Relaxed structures: BaHfS3

Films of BaHfS3 with (001) faces were cut to different thicknesses. Each has the bulk's composition, and bare surfaces. The in-plane lattice was held at the bulk's, and all atoms relaxed.

BaHfS3 (Pnma), relaxed in PBEsol (Quantum ESPRESSO):
{"group": "Pnma", "cell": {"a": 7.025, "b": 9.878, "c": 6.924}, "sites": [["Ba", "4c", 0.0492, 0.25, 0.4892], ["Hf", "4a", 0, 0, 0], ["S", "4c", 0.004, 0.75, 0.0626], ["S", "8d", 0.2109, 0.5328, 0.7107]]}

The (001) surface of BaHfS3 (Pnma), 3.5 Å film, relaxed in PBEsol (Quantum ESPRESSO):
10
Lattice="7.0247 0 0 0 9.8783 0 0 0 15.907" pbc="T T F"
S 2.123 0.296 6.893
S 2.123 4.643 6.893
Ba 3.35 7.409 7.471
S 0.232 7.409 7.632
Hf 0 0 7.953
Hf 0 4.939 7.953
S 6.793 2.47 8.275
Ba 3.675 2.47 8.436
S 4.902 5.236 9.014
S 4.902 9.582 9.014

The (001) surface of BaHfS3 (Pnma), 6.9 Å film, relaxed in PBEsol (Quantum ESPRESSO):
20
Lattice="7.0247 0 0 0 9.8783 0 0 0 19.358" pbc="T T F"
S 2.166 0 6.583
S 2.166 4.939 6.583
S 6.798 2.47 7.881
S 6.798 7.409 7.881
Hf 0.329 0 8.019
Hf 0.329 4.939 8.019
Ba 3.265 2.47 8.161
Ba 3.265 7.409 8.161
S 5.003 0 9.274
S 5.003 4.939 9.274
S 1.491 0 10.084
S 1.491 4.939 10.084
Ba 6.778 2.47 11.197
Ba 6.778 7.409 11.197
Hf 3.842 0 11.339
Hf 3.842 4.939 11.339
S 3.286 2.47 11.477
S 3.286 7.409 11.477
S 5.678 0 12.775
S 5.678 4.939 12.775

The (001) surface of BaHfS3 (Pnma), 10.4 Å film, relaxed in PBEsol (Quantum ESPRESSO):
30
Lattice="7.0247 0 0 0 9.8783 0 0 0 22.809" pbc="T T F"
S 2.067 5.089 6.591
S 2.067 9.728 6.591
S 6.494 7.409 7.651
S 0.014 2.47 7.822
Ba 3.217 2.47 7.881
Hf 0.189 5.035 7.98
Hf 0.189 9.782 7.98
Ba 3.413 7.409 8.232
S 4.922 0.225 9.321
S 4.922 4.714 9.321
S 1.411 5.248 10.035
S 1.411 9.57 10.035
Ba 6.885 2.47 10.96
S 3.081 2.47 11.34
Hf 3.512 0 11.404
Hf 3.512 4.939 11.404
S 3.944 7.409 11.469
Ba 0.14 7.409 11.849
S 5.614 0.308 12.774
S 5.614 4.631 12.774
S 2.103 5.164 13.488
S 2.103 9.653 13.488
Ba 3.611 2.47 14.577
Hf 6.836 0.096 14.829
Hf 6.836 4.843 14.829
Ba 3.807 7.409 14.928
S 7.011 7.409 14.987
S 0.531 2.47 15.158
S 4.957 0.15 16.218
S 4.957 4.789 16.218

The (001) surface of BaHfS3 (Pnma), 13.8 Å film, relaxed in PBEsol (Quantum ESPRESSO):
40
Lattice="7.0247 0 0 0 9.8783 0 0 0 26.26" pbc="T T F"
S 2.06 0.13 6.577
S 2.06 4.809 6.577
S 6.872 7.409 7.724
Ba 3.145 7.409 7.981
Ba 3.482 2.47 8.053
Hf 0.251 4.949 8.056
Hf 0.251 9.868 8.056
S 6.748 2.47 8.152
S 4.924 5.153 9.294
S 4.924 9.664 9.294
S 1.464 5.145 10.084
S 1.464 9.672 10.084
S 3.465 2.47 11.155
Ba 6.665 7.409 11.262
Hf 3.679 4.943 11.396
Hf 3.679 9.874 11.396
Ba 0.309 2.47 11.466
S 3.506 7.409 11.784
S 5.649 0.238 12.818
S 5.649 4.701 12.818
S 2.137 0.238 13.442
S 2.137 4.701 13.442
S 7.018 7.409 14.476
Ba 3.821 2.47 14.794
Hf 0.167 4.943 14.864
Hf 0.167 9.874 14.864
Ba 3.152 7.409 14.998
S 6.977 2.47 15.105
S 4.977 5.145 16.176
S 4.977 9.672 16.176
S 1.412 5.153 16.966
S 1.412 9.664 16.966
S 3.236 2.47 18.108
Ba 6.994 2.47 18.207
Hf 3.763 4.949 18.204
Hf 3.763 9.868 18.204
Ba 6.658 7.409 18.279
S 3.36 7.409 18.536
S 5.572 0.13 19.683
S 5.572 4.809 19.683
